Computed properties of KLiTa2S6 (R3)

This crystal was built from KLiTa2O6 (R3; itself made from LiNbO3 by substitution) by replacing O by S.

PBEsol: plane-wave DFT (VASP), gave the structure
PBE0@PBE: hybrid DFT (GPAW), at the PBEsol geometry
MACE-MPA-0: machine-learned potential, relaxed for itself

Computing times, on virtual CPUs of a shared server
Method | k-points | One run
PBEsol (VASP) | 5×5×5 | not given
PBE0@PBE (GPAW) | 3×3×3 | 3.4 min on 4 CPUs
MACE-MPA-0 | n/a | under 1 s on 1 CPU
One run is the wall time to compute the 10-atom cell from scratch, at fixed geometry with those k-points, plus any analysis of its bands, orbitals and charges, which differs between methods.

A machine-learned potential finds that this structure, once disturbed, distorts and gains at least 39 meV per atom. The PBE0@PBE k-mesh misses a band edge, which was reached by a step of 0.17 eV along the PBEsol bands. The formation energy's elemental references include the S8 molecule. In PBEsol, the conduction edge lies off the points of symmetry and was only roughly located, which at times puts the electron mass 10% or more off. In PBEsol, the valence edge lies off the points of symmetry and was only roughly located, which at times puts the hole mass 10% or more off.

The crystal is trigonal, R3 (No. 146, hexagonal axes), with a = 6.592 Å, c = 16.430 Å. Its sites are Li 3a (0, 0, 0.2822); S 9b (0.1125, 0.3389, 0.0705), 9b (0.6196, 0.0021, 0.2367); K 3a (0, 0, 0.7424); Ta 3a (0, 0, 0.9963), 3a (0, 0, 0.5009). K has 3 S at 2.92 Å; Li has 6 S at 2.62 to 2.76 Å; Ta has 6 S at 2.32 to 2.55 Å.

Property | Method and value
Band gap (eV) | PBEsol gives 0.61, PBE0@PBE gives 1.98
Formation energy (eV/atom) | PBEsol gives −0.976, MACE-MPA-0 gives −0.929
Volume per atom (Å³) | PBEsol gives 20.61, MACE-MPA-0 gives 21.98
Harmonic-mean electron mass (m_e) | PBEsol gives 0.464
Harmonic-mean hole mass (m_e) | PBEsol gives 0.97

In PBEsol the gap is indirect; the valence edge is mainly S p; the conduction edge is mainly Ta d and S p.

At 0 K, MACE-MPA-0 finds it unstable, with imaginary vibration at the zone centre (down to 26i cm⁻¹).